Relaxed structures: Cs2La2SSe3

The amount of As in Cs2La2SSe3 was varied, by putting it in place of one Se atom (site 2 of 3) in cells of 32 and 16 atoms. In each cell the atoms and the lattice relaxed.

Cs2La2SSe3 (P3m1), relaxed in r2SCAN:
{"group": "P3m1", "cell": {"a": 4.443, "c": 16.598}, "sites": [["Cs", "1a", 0, 0, 0.9991], ["Cs", "1b", "1/3", "2/3", 0.4917], ["La", "1c", "2/3", "1/3", 0.2382], ["La", "1c", "2/3", "1/3", 0.7458], ["S", "1b", "1/3", "2/3", 0.1506], ["Se", "1a", 0, 0, 0.3368], ["Se", "1a", 0, 0, 0.6483], ["Se", "1b", "1/3", "2/3", 0.844]]}

Cs2La2SSe3 (P3m1), relaxed in r2SCAN+D3(BJ)-ATM:
{"group": "P3m1", "cell": {"a": 4.42, "c": 16.521}, "sites": [["Cs", "1a", 0, 0, 0.9992], ["Cs", "1b", "1/3", "2/3", 0.4918], ["La", "1c", "2/3", "1/3", 0.2382], ["La", "1c", "2/3", "1/3", 0.7458], ["S", "1b", "1/3", "2/3", 0.15], ["Se", "1a", 0, 0, 0.3373], ["Se", "1a", 0, 0, 0.6477], ["Se", "1b", "1/3", "2/3", 0.8446]]}

As substituting for Se (site 2 of 3) in Cs2La2SSe3 (P3m1), 8.33% As, spin-polarized, relaxed in r2SCAN:
{"group": "P3m1", "cell": {"a": 8.876, "c": 16.67}, "sites": [["As", "1a", 0, 0, 0.646], ["Cs", "1a", 0, 0, 0.9993], ["Cs", "1c", "2/3", "1/3", 0.4924], ["Cs", "3d", 0.0007, 0.5004, 0.9999], ["Cs", "3d", 0.1685, 0.337, 0.4901], ["La", "1b", "1/3", "2/3", 0.2378], ["La", "1b", "1/3", "2/3", 0.7458], ["La", "3d", 0.333, 0.1665, 0.7473], ["La", "3d", 0.3332, 0.1666, 0.2379], ["S", "1c", "2/3", "1/3", 0.1502], ["S", "3d", 0.1667, 0.3335, 0.1503], ["Se", "1a", 0, 0, 0.3361], ["Se", "1c", "2/3", "1/3", 0.8448], ["Se", "3d", 0.1672, 0.3343, 0.8448], ["Se", "3d", 0.5001, 0.0002, 0.6489], ["Se", "3d", 0.5002, 0.0004, 0.3359]]}

As substituting for Se (site 2 of 3) in Cs2La2SSe3 (P3m1), 8.33% As, spin-polarized, relaxed in PBEsol:
{"group": "P3m1", "cell": {"a": 8.762, "c": 16.348}, "sites": [["As", "1a", 0, 0, 0.6464], ["Cs", "1a", 0, 0, 0.9993], ["Cs", "1c", "2/3", "1/3", 0.4921], ["Cs", "3d", 0.0009, 0.5004, 0], ["Cs", "3d", 0.1681, 0.3362, 0.4902], ["La", "1b", "1/3", "2/3", 0.2377], ["La", "1b", "1/3", "2/3", 0.7456], ["La", "3d", 0.333, 0.1665, 0.7471], ["La", "3d", 0.3333, 0.1666, 0.2376], ["S", "1c", "2/3", "1/3", 0.1499], ["S", "3d", 0.1668, 0.3335, 0.15], ["Se", "1a", 0, 0, 0.3368], ["Se", "1c", "2/3", "1/3", 0.8454], ["Se", "3d", 0.1672, 0.3343, 0.8455], ["Se", "3d", 0.5002, 0.0003, 0.6479], ["Se", "3d", 0.5002, 0.0004, 0.3366]]}

As substituting for Se (site 2 of 3) in Cs2La2SSe3 (P3m1), 8.33% As, spin-polarized, relaxed in r2SCAN+D3(BJ)-ATM:
{"group": "P3m1", "cell": {"a": 8.831, "c": 16.594}, "sites": [["As", "1a", 0, 0, 0.6454], ["Cs", "1a", 0, 0, 0.9994], ["Cs", "1c", "2/3", "1/3", 0.4924], ["Cs", "3d", 0.0007, 0.5003, 0], ["Cs", "3d", 0.1686, 0.3371, 0.4901], ["La", "1b", "1/3", "2/3", 0.2378], ["La", "1b", "1/3", "2/3", 0.7458], ["La", "3d", 0.3329, 0.1665, 0.7473], ["La", "3d", 0.3332, 0.1666, 0.2379], ["S", "1c", "2/3", "1/3", 0.1497], ["S", "3d", 0.1667, 0.3335, 0.1498], ["Se", "1a", 0, 0, 0.3367], ["Se", "1c", "2/3", "1/3", 0.8453], ["Se", "3d", 0.1672, 0.3344, 0.8454], ["Se", "3d", 0.5001, 0.0003, 0.6483], ["Se", "3d", 0.5002, 0.0004, 0.3365]]}

As substituting for Se (site 2 of 3) in Cs2La2SSe3 (P3m1), 16.7% As, spin-polarized, relaxed in r2SCAN:
16
Lattice="4.4251 0 0 -2.2126 3.8323 0 0 0 33.5784" pbc="T T T"
S 0 2.555 2.444
La 2.213 1.277 3.911
Se 0 0 5.551
Cs 0 2.555 8.132
As 0 0 10.872
La 2.213 1.277 12.646
Se 0 2.555 14.287
Cs 0 0 16.869
S 0 2.555 19.38
La 2.213 1.277 20.846
Se 0 0 22.486
Cs 0 2.555 25.068
Se 0 0 27.663
La 2.213 1.277 29.293
Se 0 2.555 30.928
Cs 0 0 33.512

As substituting for Se (site 2 of 3) in Cs2La2SSe3 (P3m1), 16.7% As, spin-polarized, relaxed in PBEsol:
16
Lattice="4.3686 0 0 -2.1843 3.7833 0 0 0 32.899" pbc="T T T"
S 0 2.522 2.398
La 2.184 1.261 3.839
Se 0 0 5.462
Cs 0 2.522 7.983
As 0 0 10.652
La 2.184 1.261 12.371
Se 0 2.522 13.993
Cs 0 0 16.518
S 0 2.522 18.971
La 2.184 1.261 20.411
Se 0 0 22.035
Cs 0 2.522 24.557
Se 0 0 27.091
La 2.184 1.261 28.702
Se 0 2.522 30.318
Cs 0 0 32.844

As substituting for Se (site 2 of 3) in Cs2La2SSe3 (P3m1), 16.7% As, spin-polarized, relaxed in r2SCAN+D3(BJ)-ATM:
16
Lattice="4.402 0 0 -2.201 3.8122 0 0 0 33.4294" pbc="T T T"
S 0 2.541 2.424
La 2.201 1.271 3.893
Se 0 0 5.537
Cs 0 2.541 8.098
As 0 0 10.814
La 2.201 1.271 12.589
Se 0 2.541 14.233
Cs 0 0 16.794
S 0 2.541 19.284
La 2.201 1.271 20.752
Se 0 0 22.396
Cs 0 2.541 24.957
Se 0 0 27.53
La 2.201 1.271 29.163
Se 0 2.541 30.801
Cs 0 0 33.365
